Relaxed structures: Mo3ReS8

Biaxial strain was applied to Mo3ReS8 in the (010) plane. Positive strain is tensile. Indices refer to the conventional cell of the ordered crystal (Imm2). On the hexagonal axes of the simpler crystal in which Mo and Re aren't told apart, (010) is of the type {0001}. The atoms and the rest of the lattice relaxed, so that the only stress is the imposed one.

Mo3ReS8 (Imm2), +0.5% biaxial strain in the (010) plane, relaxed in PBE+D3(BJ) (VASP):
{"group": "Imm2", "cell": {"a": 3.149, "b": 24.042, "c": 5.481}, "sites": [["Mo", "2b", 0, 0.5, 0.3158], ["Mo", "4d", 0, 0.2499, 0.6661], ["Re", "2a", 0, 0, 0.352], ["S", "4d", 0, 0.0673, 0.6679], ["S", "4d", 0, 0.185, 0.3327], ["S", "4d", 0, 0.3151, 0.3334], ["S", "4d", 0, 0.4373, 0.666]]}

Mo3ReS8 (Imm2), +1% biaxial strain in the (010) plane, relaxed in PBE+D3(BJ) (VASP):
{"group": "Imm2", "cell": {"a": 3.165, "b": 23.985, "c": 5.508}, "sites": [["Mo", "2b", 0, 0.5, 0.3159], ["Mo", "4d", 0, 0.2499, 0.6661], ["Re", "2a", 0, 0, 0.3515], ["S", "4d", 0, 0.0671, 0.6677], ["S", "4d", 0, 0.185, 0.3328], ["S", "4d", 0, 0.315, 0.3335], ["S", "4d", 0, 0.4375, 0.6662]]}

Mo3ReS8 (Imm2), +1.5% biaxial strain in the (010) plane, relaxed in PBE+D3(BJ) (VASP):
{"group": "Imm2", "cell": {"a": 3.18, "b": 23.931, "c": 5.536}, "sites": [["Mo", "2b", 0, 0.5, 0.6836], ["Mo", "4d", 0, 0.25, 0.334], ["Re", "2a", 0, 0, 0.649], ["S", "4d", 0, 0.0668, 0.3324], ["S", "4d", 0, 0.1851, 0.6673], ["S", "4d", 0, 0.3149, 0.6667], ["S", "4d", 0, 0.4377, 0.3334]]}

Mo3ReS8 (Imm2), +1.5% biaxial strain in the (010) plane, other dimensions held, relaxed in PBE+D3(BJ) (VASP):
{"group": "Imm2", "cell": {"a": 3.18, "b": 24.098, "c": 5.536}, "sites": [["Mo", "2b", 0, 0.5, 0.6838], ["Mo", "4d", 0, 0.25, 0.3339], ["Re", "2a", 0, 0, 0.6489], ["S", "4d", 0, 0.0664, 0.3324], ["S", "4d", 0, 0.1855, 0.6673], ["S", "4d", 0, 0.3145, 0.6666], ["S", "4d", 0, 0.4381, 0.3335]]}
